Orthorhombic TaIrCu from first principles

This crystal was derived from TaIrAu (Imm2) by replacing Au by Cu.

How was it computed?
r2SCAN: meta-GGA DFT (our DFT code), gave the structure
HSE06: hybrid DFT (our DFT code), relaxed for itself

Computing times, on virtual CPUs of a shared AMD EPYC server
Method | k-points | One run
r2SCAN (our DFT code) | 12×12×12 | 97 s on 1 CPU
r2SCAN+rVV10 (VASP) | 12×12×12 | not given
HSE06 (our DFT code) | 10×10×10 | 63 s on 4 CPUs
One run is the wall time to compute the 3-atom cell from scratch, at fixed geometry with those k-points, plus any analysis of its bands, orbitals and charges, which differs between methods.

The plasma energy is the unscreened one, from the bands' slopes on the Fermi surface, which was sampled on a fine grid of its own, and not on the k-mesh. It is not the plasmon's energy, which is shifted by transitions between bands. Among metals that have been measured, Drude fits to optical data mostly come within 10% of such values for simple and noble metals. They are up to about 40% lower for transition metals and their compounds, and lower still for strongly correlated ones. The mean over directions is a root mean square. Spin-orbit coupling can matter with Ir and Ta: in tests on metals with 5d elements, it lowered the plasma energy by 5% typically and 17% at most. The product ρλ of resistivity and mean free path follows from the Fermi surface alone, which was sampled on a fine grid of its own, and not on the k-mesh. It assumes one mean free path λ for all electrons, and gives neither ρ nor λ by itself. The smaller it is, the less resistivity a thin film's or wire's surfaces add. As a guide to real films it is rough: among metals that have been measured, fits to resistivity against thickness match it for some, and are larger for most, at times tenfold. The mean over directions is a harmonic one. Spin-orbit coupling can matter with Ir and Ta: in tests on W and Pt, it raised ρλ by 10 to 25%. HSE06 tends to make a metal's bands too wide and its moments too large, so a GGA is often nearer to measurement.

What does the calculation predict?
Method | Formation energy (eV/atom) | Volume per atom (Å³) | Drude plasma energy (mean over directions), in eV | Resistivity times mean free path, ρλ (mean over directions), in 10⁻¹⁶ Ω m²
r2SCAN | −0.385 | 14.54 | 4.98 | 11.1
HSE06 | −0.419 | 14.54 | n/a | n/a

It has no band gap in r2SCAN, and the states at the Fermi level are mainly Ta d and Ir d. It has none in HSE06 either.

What is known of its stability?
At 0 K, r2SCAN finds no imaginary vibration at the zone centre, though PBEsol in our DFT code finds an imaginary vibration in a supercell of 375 atoms, which may only come from too few k-points.

Where are the atoms?
{"space_group": "Imm2 (No. 44)", "abc_angstrom": [2.857, 3.734, 8.175], "angles": [90, 90, 90], "sites": [["Ta", "2a", 0, 0, 0.9922], ["Ir", "2a", 0, 0, 0.6605], ["Cu", "2a", 0, 0, 0.3221]]}